Relaxed structures: Fe6CoMn2Ni3

In Fe6CoMn2Ni3, every Fe atom was replaced by Mo or W. Each began in the structure of Fe6CoMn2Ni3, and the atoms and the lattice relaxed within its symmetry.

W6CoMn2Ni3 (P4mm), held on the lattice of Fe6CoMn2Ni3, relaxed in PBEsol (VASP):
{"group": "P4mm", "cell": {"a": 2.456, "c": 21.104}, "sites": [["Co", "1b", 0.5, 0.5, 0.084], ["Mn", "1b", 0.5, 0.5, 0.5825], ["Mn", "1b", 0.5, 0.5, 0.751], ["Ni", "1b", 0.5, 0.5, 0.2487], ["Ni", "1b", 0.5, 0.5, 0.4152], ["Ni", "1b", 0.5, 0.5, 0.9186], ["W", "1a", 0, 0, 0.0019], ["W", "1a", 0, 0, 0.1658], ["W", "1a", 0, 0, 0.332], ["W", "1a", 0, 0, 0.4993], ["W", "1a", 0, 0, 0.6667], ["W", "1a", 0, 0, 0.8344]]}
